Y2Pt3Pd3 (Pmmm)

This crystal was derived from Sc2Pt3Pd3 (Pmmm) by replacing Sc by Y.

Method
The geometry is from r2SCAN (VASP, 500 eV cutoff) under symmetry constraints. Values from PBEsol (VASP), the machine-learned potential SevenNet-l3i5 and LAK (VASP) follow a separate relaxation.

Computing times, on virtual CPUs of a shared Intel Xeon server
Method | k-points | One run
r2SCAN (VASP) | 10×10×5 | 4 min on 4 CPUs
PBEsol (VASP) | 10×10×5 | 3.4 min on 2 CPUs
LAK (VASP) | 10×10×5 | 4.1 min on 8 CPUs
SevenNet-l3i5 | n/a | under 1 s on 1 CPU
One run is the wall time to compute the 8-atom cell from scratch, at fixed geometry with those k-points, plus any analysis of its bands, orbitals and charges, which differs between methods.

Optical values are for the mean permittivity over polarisations, from direct transitions, broadened by 0.1 eV or more, and lack excitons, local fields and phonons. They have a k-mesh of their own (14×14×8), which can leave them a few per cent off. Free electrons have Gaussian fillings of 0.2 eV here, and an assumed damping of 0.1 eV. In tests on known metals, the reflectance of orange or red light was typically 5 points off, but up to 30 in coloured ones such as copper and gold. In tests on known crystals, the index and extinction at 193 nm were typically 0.1 off, and at times 0.6. The density of states is a broadened average over interpolated bands, and can be 20% or more from the value at the Fermi level itself.

Properties
Formation energy (eV/atom): r2SCAN gives −0.994, PBEsol gives −0.932, SevenNet-l3i5 gives −0.944
Volume per atom (Å³): r2SCAN gives 17.23, PBEsol gives 16.71, SevenNet-l3i5 gives 17.65, LAK gives 18.31
Reflectance at 589 nm (%): r2SCAN gives 53.6, PBEsol gives 53.6
Refractive index at 589 nm: r2SCAN gives 4.76, PBEsol gives 5.14
Extinction coefficient at 193 nm: r2SCAN gives 1.95, PBEsol gives 2.06
Bulk modulus (GPa): SevenNet-l3i5 gives 147
Density of states at E_F (states/eV per atom): r2SCAN gives 0.63, PBEsol gives 0.72, LAK gives 0.56

It has no band gap in r2SCAN, and the states at the Fermi level are mainly Pt d and Pd d.

Stability
At 0 K, SevenNet-l3i5 finds no imaginary vibration in a supercell of 32 atoms.

Structure
data_Y2Pt3Pd3
_symmetry_space_group_name_H-M 'Pmmm'
_symmetry_Int_Tables_number 47
_cell_length_a 4.061
_cell_length_b 4.095
_cell_length_c 8.289
_cell_angle_alpha 90
_cell_angle_beta 90
_cell_angle_gamma 90
loop_
_atom_site_label
_atom_site_fract_x
_atom_site_fract_y
_atom_site_fract_z
Y1 0 0 0.25
Pd1 0.5 0 0
Pd2 0.5 0.5 0.2492
Pt1 0 0.5 0
Pt2 0 0.5 0.5
Pt3 0.5 0 0.5